Relaxed structures: Cu2ZnSnSSe3

In Cu2ZnSnSSe3, one Se atom in 12 (site 1 of 2) was replaced by As or Br. All runs used one cell of 32 atoms, in which the atoms and the lattice relaxed.

Cu2ZnSnSSe3 (Cm), relaxed in PBEsol (VASP):
{"group": "Cm", "cell": {"a": 7.882, "b": 7.939, "c": 6.83, "beta": 125.14}, "sites": [["Cu", "4b", 0.4939, 0.236, 0.4889], ["S", "2a", 0.3755, 0, 0.268], ["Se", "2a", 0.3977, 0.5, 0.2789], ["Se", "4b", 0.3651, 0.2615, 0.7304], ["Sn", "2a", 0.4966, 0, 0.0037], ["Zn", "2a", 0.0122, 0, 0.0108]]}

As substituting for Se (site 1 of 2) in Cu2ZnSnSSe3 (Cm), 1 in 12, relaxed in PBEsol (VASP):
32
Lattice="0 -7.881 0 7.8915 3.9405 5.5992 -7.9024 3.9405 5.6214" pbc="T T T"
Zn 0.028 0 0.103
Se -2.033 -3.941 1.541
S -1.888 0 1.502
As 1.852 0 1.678
Cu 1.977 -5.779 2.74
Cu 1.977 -2.102 2.74
Cu -1.966 -1.865 2.744
Cu -1.966 1.865 2.744
Se -0.006 -2.078 4.097
Se -3.933 -1.909 4.096
Se 3.946 -1.896 4.086
Se -3.933 1.909 4.096
Se 3.946 1.896 4.086
Se -0.006 2.078 4.097
Sn -7.865 0 5.606
Zn -3.989 0 5.617
Sn 0.044 0 5.629
Zn 3.892 0 5.648
Sn -4.028 3.941 5.716
Zn -0.081 3.941 5.7
Sn 4.001 3.941 5.661
S -5.845 0 7.079
S 2.046 0 7.1
S -1.932 3.941 7.093
Se -2.048 0 7.152
Se 1.896 3.941 7.17
Cu -1.982 2.081 8.348
Cu -1.982 5.8 8.348
Cu 1.977 -1.857 8.368
Cu 1.977 1.857 8.368
Se -0.017 1.862 9.689
Se -0.017 6.019 9.689

Br substituting for Se (site 1 of 2) in Cu2ZnSnSSe3 (Cm), 1 in 12, relaxed in PBEsol (VASP):
32
Lattice="0 -7.9573 0 7.9724 3.9787 5.5599 -8.0007 3.9787 5.6062" pbc="T T T"
Se -2.065 -3.979 1.538
S -1.984 0 1.478
Br 1.71 0 1.606
Cu -2.005 -1.885 2.713
Cu -2.005 1.885 2.713
Cu 1.99 -5.651 2.9
Cu 1.99 -2.306 2.9
Se -3.985 -1.853 4.043
Se 4.02 -1.89 4.045
Se -3.985 1.853 4.043
Se 4.02 1.89 4.045
Se -0.045 -2.095 4.082
Se -0.045 2.095 4.082
Zn 7.728 -3.979 5.535
Sn -7.957 0 5.628
Zn -4.017 0 5.622
Sn 0.035 0 5.608
Zn 3.915 0 5.625
Sn -3.874 3.979 5.604
Sn 3.963 3.979 5.584
Zn -0.074 3.979 5.656
S -5.905 0 7.049
Se -2.068 0 7.137
S 2.062 0 7.062
S -1.85 3.979 7.138
Se 1.883 3.979 7.123
Cu 2.014 -1.877 8.298
Cu 2.014 1.877 8.298
Cu -1.97 2.085 8.324
Cu -1.97 5.872 8.324
Se 0.018 1.896 9.648
Se 0.018 6.062 9.648
